Relaxed structures: Tl

In pure Tl, every Tl atom was replaced by Mg, Zn or Cd. Each began in the structure of Tl, and the atoms and the lattice relaxed within its symmetry.

Tl (P63/mmc), relaxed in PBE (VASP):
{"group": "P6_3/mmc", "cell": {"a": 3.629, "c": 5.525}, "sites": [["Tl", "2c", "1/3", "2/3", 0.25]]}

Tl (P63/mmc), relaxed in PBEsol (Quantum ESPRESSO):
{"group": "P6_3/mmc", "cell": {"a": 3.495, "c": 5.374}, "sites": [["Tl", "2c", "1/3", "2/3", 0.25]]}

Tl (P63/mmc), relaxed in LAK (VASP):
{"group": "P6_3/mmc", "cell": {"a": 3.797, "c": 5.726}, "sites": [["Tl", "2c", "1/3", "2/3", 0.25]]}

Mg (P63/mmc), relaxed in LAK (VASP):
{"group": "P6_3/mmc", "cell": {"a": 3.176, "c": 5.095}, "sites": [["Mg", "2c", "1/3", "2/3", 0.25]]}

Zn (P63/mmc), relaxed in PBE (VASP):
{"group": "P6_3/mmc", "cell": {"a": 2.688, "c": 4.804}, "sites": [["Zn", "2c", "1/3", "2/3", 0.25]]}

Zn (P63/mmc), relaxed in LAK (VASP):
{"group": "P6_3/mmc", "cell": {"a": 2.684, "c": 4.863}, "sites": [["Zn", "2c", "1/3", "2/3", 0.25]]}

Cd (P63/mmc), relaxed in LAK (VASP):
{"group": "P6_3/mmc", "cell": {"a": 3.064, "c": 6.056}, "sites": [["Cd", "2c", "1/3", "2/3", 0.25]]}
